Crystal record: Li3AuSe2 (R-3c)

This crystal was built from Na3AuS2 (R-3c) by replacing S by Se, then replacing Na by Li.

Method
The geometry is from r2SCAN (our DFT code, 500 eV cutoff) under symmetry constraints. Single-point runs followed with G0W0@HSE06 (VASP). Values from PBEsol (our DFT code) and the machine-learned potential MACE-MPA-0 follow a separate relaxation.

Computing times, on virtual CPUs of a shared AMD EPYC server
Method | k-points | One run
r2SCAN (our DFT code) | 4×4×4 | 29 s on 1 CPU
PBEsol (our DFT code) | 4×4×4 | 18 s on 1 CPU
MS2 (GPAW) | 4×4×4 | not given
MS-B86bl (VASP) | 4×4×4 | not given
ωB97X (VASP) | 2×2×2 | not given
HSE06 (VASP) | 2×2×2 | not given
G0W0@HSE06 (VASP) | 2×2×2 | not given
evGW@r2SCAN (VASP) | 2×2×2 | not given
G0W0+BSE (VASP) | 5×5×5 | not given
MACE-MPA-0 | n/a | under 1 s on 1 CPU
One run is the wall time to compute the 12-atom cell from scratch, at fixed geometry with those k-points, plus any analysis of its bands, orbitals and charges, which differs between methods. The time of a method with +BSE in its name includes its semilocal bands and screening, but not the run whose gap it borrows.

The G0W0@HSE06 gap is rough, as its basis and k-mesh aren't fully converged.

Properties
Property | r2SCAN | G0W0@HSE06 | PBEsol | MACE-MPA-0
Band gap (eV) | 2.58 | 3.66 | 2.10 | n/a
Formation energy (eV/atom) | −1.059 | n/a | −0.919 | −0.954
Volume per atom (Å³) | 19.62 | n/a | 19.07 | 20.37
Mean static permittivity | 11.3 | n/a | 12.0 | n/a
Bulk modulus (GPa) | n/a | n/a | 35 | 32
Harmonic-mean electron mass (m_e) | 0.308 | n/a | 0.297 | n/a

In r2SCAN the gap is indirect; the valence edge is mainly Se p; the conduction edge is mainly Se s, Se p and Li s. evGW@r2SCAN tends to overestimate gaps. The self-consistent evGW@r2SCAN in the program VASP gives a band gap of 3.79 eV. ωB97X typically makes a semiconductor's gap 4.2 eV too wide. The hybrid ωB97X in the program VASP disagrees on the band gap, giving 7.57 eV. Excitons were added by the Bethe-Salpeter equation (G0W0+BSE, in VASP), on r2SCAN bands moved rigidly to the gap of G0W0@HSE06. The equation's k-mesh and limited bands can put its refractive index 5% off, or 10% near the absorption edge. Too narrow a borrowed gap puts the excitons too low by as much, and an index too high. In G0W0+BSE, the mean refractive index at 589 nm is 2.64.

Stability
At 0 K, r2SCAN finds no imaginary vibration at the zone centre.

Structure
data_Li3AuSe2
_symmetry_space_group_name_H-M 'R-3c'
_symmetry_Int_Tables_number 167
_cell_length_a 7.013
_cell_length_b 7.013
_cell_length_c 16.583
_cell_angle_alpha 90
_cell_angle_beta 90
_cell_angle_gamma 120
loop_
_atom_site_label
_atom_site_fract_x
_atom_site_fract_y
_atom_site_fract_z
Li1 0 0.2911 0.25
Se1 0 0 0.146
Au1 0 0 0